Monoclinic MgSb2O6 from first principles

This crystal was derived from MgV2O6 (C2/m) by replacing V by Sb.

How was it computed?
Structure relaxed by PBEsol in the program GPAW. Also run on that structure: MS2 (VASP). Relaxed separately: the machine-learned potential PET-OMAD-S.

Computing times, on virtual CPUs of a shared server
Method | k-points | One run
PBEsol (GPAW) | 9×9×4 | 3.8 min on 8 CPUs
MS2 (VASP) | 9×9×4 | not given
PET-OMAD-S | n/a | under 1 s on 1 CPU
One run is the wall time to compute the 9-atom cell from scratch, at fixed geometry with those k-points, plus any analysis of its bands, orbitals and charges, which differs between methods.

An atom moved by 0.9 Å as the cell relaxed, so its bonds may not be those that it was built with. The cell's proportions changed by 46% as it relaxed.

What does the calculation predict?
Band gap (eV): PBEsol gives 1.47, MS2 gives 1.79
Formation energy (eV/atom): PBEsol gives −1.656
Volume per atom (Å³): PBEsol gives 12.37, PET-OMAD-S gives 12.50
Bulk modulus (GPa): PET-OMAD-S gives 98

In PBEsol the gap is nearly direct; the valence edge is mainly O p; the conduction edge is mainly Sb s, O s and O p. Local-orbital PBE in the program CP2K disagrees on the band gap, giving 0.67 eV.

What has been measured?
A sample of this composition has been made, with a cell that fits P42/mnm (Majzlan et al., 2021).

What is known of its stability?
At 0 K, PET-OMAD-S finds it unstable, with imaginary vibration at the zone centre (down to 29i cm⁻¹).

Where are the atoms?
Monoclinic, C2/m (No. 12), with a = 9.942 Å, b = 3.827 Å, c = 6.651 Å, β = 118.4°
O 4i (0.703, 0, 0.068), 4i (0.005, 0, 0.192), 4i (0.354, 0, 0.412)
Mg 2c (0, 0, 1/2)
Sb 4i (0.178, 0, 0.128)

Mg has 6 O at 2.07 to 2.30 Å; Sb has 6 O at 1.87 to 2.15 Å.